Computed properties of Sn3PbSeS3 (Imma)

Sn3PbSeS3 was modelled from PbSe (Fm-3m) by replacing 75% of the Pb by Sn in an ordered pattern, then replacing 75% of the Se by S in an ordered pattern, then rearranging the Se and S atoms into a pattern of space group Imma.

How was it computed?
The geometry is from r2SCAN (our DFT code, 500 eV cutoff) under symmetry constraints. Values from PBEsol (our DFT code) and the machine-learned potential SevenNet-l3i5 follow a separate relaxation.

Computing times, on virtual CPUs of a shared Intel Xeon (Granite Rapids) server
Method | k-points | One run
r2SCAN (our DFT code) | 4×4×4 | 2 min on 2 CPUs
r2SCAN (VASP) | 4×4×4 | not given
PBEsol (our DFT code) | 4×4×4 | 2.3 min on 1 CPU
r2SCAN+rVV10+SOC (our DFT code) | 4×4×4 | 6.1 min on 4 CPUs
HSE06 (VASP) | 2×2×2 | not given
SevenNet-l3i5 | n/a | under 1 s on 1 CPU
One run is the wall time to compute the 16-atom cell from scratch, at fixed geometry with those k-points, plus any analysis of its bands, orbitals and charges, which differs between methods.

A machine-learned potential finds that this structure, once disturbed, distorts and gains at least 13 meV per atom. The formation energy's elemental references include the S8 molecule.

Where are the atoms?
The crystal is orthorhombic (Imma). Its primitive cell in POSCAR format:
Sn3PbSeS3
1.0
-5.9027 -0.0017 -5.9088
5.9027 -0.0017 -5.9088
0 -5.9105 -5.9105
Se S Sn Pb
2 6 6 2
Direct
0.75 0.25 0.5
0.75 0.25 0
0.25 0.75 0.5
0.25 0.25 0.5
0.75 0.75 0.5
0.25 0.75 0
0.75 0.75 0
0.25 0.25 0
0.0029 0.9971 0
0.4971 0.5029 0
0.0029 0.9971 0.5
0.4971 0.5029 0.5
0.006 0.506 0.494
0.494 0.994 0.506
0.4926 0.9926 0.0074
0.0074 0.5074 0.9926

What does the calculation predict?
Method | Formation energy (eV/atom) | Volume per atom (Å³) | Bulk modulus (GPa) | Shear modulus (GPa)
r2SCAN | −0.470 | 25.76 | n/a | n/a
PBEsol | −0.478 | 24.85 | 60 | 32
SevenNet-l3i5 | −0.438 | 26.17 | 53 | 22

It has no band gap in r2SCAN.

What is known of its stability?
The polar vibrations of monochalcogenides of Ge, Sn or Pb are sensitive to the pseudopotential, the basis and, with a narrow gap or none, the k-mesh. Under one functional, two programs can differ on them by tens of cm⁻¹, and even on whether the cell is stable, so a difference between methods needn't come from the functional. At 0 K, PBEsol finds it unstable, with imaginary vibration at the zone centre (down to 68i cm⁻¹). In r2SCAN another ordering, of space group Immm, lies 4 meV/atom lower.